Computed properties of LaScPd2InGa (P2/m)

This crystal was modelled from LaScPd2Ga2 (P-3m1) by making a 1 + 1 superlattice of Ga and In (11-20) planes.

How was it computed?
Structure relaxed by r2SCAN in the program VASP. Relaxed separately: PBEsol (VASP) and the machine-learned potential PET-OMAD-S.

Computing times, on virtual CPUs of a shared Intel Xeon server
Method | k-points | One run
r2SCAN (VASP) | 7×5×4 | 4.4 min on 12 CPUs
PBEsol (VASP) | 7×5×4 | 3.5 min on 4 CPUs
rMS-RPBEl (VASP) | 7×5×4 | 3.9 min on 6 CPUs
PET-OMAD-S | n/a | under 1 s on 1 CPU
One run is the wall time to compute the 12-atom cell from scratch, at fixed geometry with those k-points, plus any analysis of its bands, orbitals and charges, which differs between methods.

The density of states is a broadened average over interpolated bands, and can be 20% or more from the value at the Fermi level itself. The k-mesh alone can make changes of about 3% in the density of states, so its trend here is hardly resolved.

What does the calculation predict?
Property | Method and value
Formation energy (eV/atom) | r2SCAN gives −0.845, PBEsol gives −0.782, PET-OMAD-S gives −0.788
Volume per atom (Å³) | r2SCAN gives 21.28, PBEsol gives 20.51, PET-OMAD-S gives 20.59
Bulk modulus (GPa) | PET-OMAD-S gives 84
Density of states within 0.4 eV of E_F (states/eV per atom) | r2SCAN gives 0.65, PBEsol gives 0.69

It has no band gap in r2SCAN. r2SCAN in the program GPAW has no result, as it didn't converge within the allowed steps. PBEsol in the program GPAW has no result, as it didn't converge within the allowed steps.

What is known of its stability?
At 0 K, PET-OMAD-S finds a vibration that is very soft or unstable.

Where are the atoms?
The crystal is monoclinic (P2/m). Its primitive cell in extended XYZ format, in Å:
12
Lattice="0 0 4.5819 7.0277 -0.0346 0 -0.0401 7.932 0" pbc="T T T"
Sc 3.514 -0.017 0
Sc 3.494 3.949 2.291
In 2.048 5.261 0
In 4.94 2.636 0
Ga 2.113 1.344 2.291
Ga 4.875 6.553 2.291
Pd 4.947 5.365 0
Pd 4.87 1.177 2.291
Pd 2.04 2.533 0
Pd 2.117 6.72 2.291
La 0 0 0
La -0.02 3.966 2.291